YTiO (P4/nmm)

This crystal was derived from ScTiO (P4/nmm) by replacing Sc by Y.

How was it computed?
The geometry is from r2SCAN (our DFT code, 500 eV cutoff) under symmetry constraints. Values from the hybrid HSE06 (our DFT code), PBEsol (VASP) and the machine-learned potential MACE-MPA-0 follow a separate relaxation.

Computing times, on virtual CPUs of a shared AMD EPYC server
Method | k-points | One run
r2SCAN (our DFT code) | 13×13×5 | 32 s on 1 CPU
r2SCAN (VASP) | 13×13×5 | not given
PBEsol (VASP) | 13×13×5 | not given
OFR2 (VASP) | 13×13×5 | not given
HSE06 (our DFT code) | 11×11×4 | 40 s on 4 CPUs
MACE-MPA-0 | n/a | under 1 s on 1 CPU
PBEsol+DMFT (w2dynamics) | 12×12×6 | not given
One run is the wall time to compute the 6-atom cell from scratch, at fixed geometry with those k-points, plus any analysis of its bands, orbitals and charges, which differs between methods. DMFT's k-points and times are for primitive cells, which can have fewer atoms, and one run covers its bands and all the iterations of its loop.

HSE06 tends to make a metal's bands too wide and its moments too large, so a GGA is often nearer to measurement. The density of states is a broadened average over interpolated bands, and can be 20% or more from the value at the Fermi level itself.

Where are the atoms?
The crystal is tetragonal (P4/nmm). Its primitive cell in extended XYZ format, in Å:
6
Lattice="3.4141 0 0 0 3.4141 0 0 0 7.9206" pbc="T T T"
O 1.707 0 6.826
O 0 1.707 1.094
Y 1.707 0 1.322
Y 0 1.707 6.599
Ti 1.707 0 4.515
Ti 0 1.707 3.405

What does the calculation predict?
Property | Method and value
Formation energy (eV/atom) | r2SCAN gives −2.061, HSE06 gives −1.935, PBEsol gives −1.992, MACE-MPA-0 gives −1.924
Volume per atom (Å³) | r2SCAN gives 15.39, HSE06 gives 15.32, PBEsol gives 14.95, MACE-MPA-0 gives 15.72
Bulk modulus (GPa) | MACE-MPA-0 gives 115
Density of states at E_F (states/eV per atom) | r2SCAN gives 0.88, HSE06 gives 0.68, PBEsol gives 0.92
Shear modulus (GPa) | MACE-MPA-0 gives 55
Debye temperature from elasticity (K) | MACE-MPA-0 gives 424
Highest phonon at Γ (cm⁻¹) | HSE06 gives 353, MACE-MPA-0 gives 306

It has no band gap in r2SCAN, and the states at the Fermi level are mainly Ti d. It has none in HSE06 either. Dynamical mean-field theory (PBEsol+DMFT in w2dynamics; U = 4.6 eV and J = 0.57 eV on Ti d; a static U of 8 eV on O p) describes the paramagnet at 600 K. Such results depend on U and J, and some true Mott insulators stay metals. The paramagnet is a Fermi liquid. It has a mass enhancement of 1.4 and no large unscreened d moment.

What is known of its stability?
At 0 K, rVV10 in our DFT code finds no imaginary vibration at the zone centre, though HSE06 finds it unstable against strain.